Tetragonal Ti3Zn2Ga from first principles

The starting structure is a calculated one from the Alexandria database (agm003410551).

Method
We optimised the atoms and lattice with plane-wave r2SCAN in our DFT code, keeping the symmetry. For comparison we relaxed it with the hybrid HSE06 (our DFT code), PBEsol (our DFT code) and the machine-learned potential PET-OMat-S.

Computing times, on virtual CPUs of a shared AMD EPYC server
Method | k-points | One run
r2SCAN (our DFT code) | 15×15×4 | 56 s on 1 CPU
r2SCAN (GPAW) | 15×15×4 | not given
PBEsol (our DFT code) | 15×15×4 | 23 s on 1 CPU
SCAN+rVV10 (VASP) | 15×15×4 | not given
r2SCAN+SOC (our DFT code) | 15×15×4 | 83 s on 1 CPU
HISS (our DFT code) | 12×12×3 | 35 s on 4 CPUs
HSE06 (our DFT code) | 12×12×3 | 34 s on 4 CPUs
PET-OMat-S | n/a | under 1 s on 1 CPU
One run is the wall time to compute the 6-atom cell from scratch, at fixed geometry with those k-points, plus any analysis of its bands, orbitals and charges, which differs between methods.

HSE06 tends to make a metal's bands too wide and its moments too large, so a GGA is often nearer to measurement. The density of states is a broadened average over interpolated bands, and can be 20% or more from the value at the Fermi level itself.

Structure
The crystal is tetragonal (P4/mmm). Its primitive cell in extended XYZ format, in Å:
6
Lattice="-2.8132 0 0 0 -2.8132 0 0 0 11.5635" pbc="T T T"
Ti 0 0 0
Ti 0 0 3.853
Ti 0 0 7.71
Zn -1.407 -1.407 1.915
Zn -1.407 -1.407 9.649
Ga -1.407 -1.407 5.782

Properties
Property | r2SCAN | HSE06 | PBEsol | PET-OMat-S
Formation energy (eV/atom) | −0.330 | −0.280 | −0.327 | −0.295
Volume per atom (Å³) | 15.25 | 15.42 | 14.90 | 15.62
Bulk modulus (GPa) | n/a | n/a | 125 | 107
Density of states at E_F (states/eV per atom) | 0.90 | 0.69 | 0.94 | n/a
Shear modulus (GPa) | n/a | n/a | 51 | 45
Highest phonon at Γ (cm⁻¹) | 260 | 251 | 264 | 249

It has no band gap in r2SCAN, and the states at the Fermi level are mainly Ti d. It has none in HISS or HSE06 either.

Stability
At 0 K, r2SCAN finds no imaginary vibration at the zone centre, though the hybrid HISS in our DFT code finds almost no stiffness against one strain.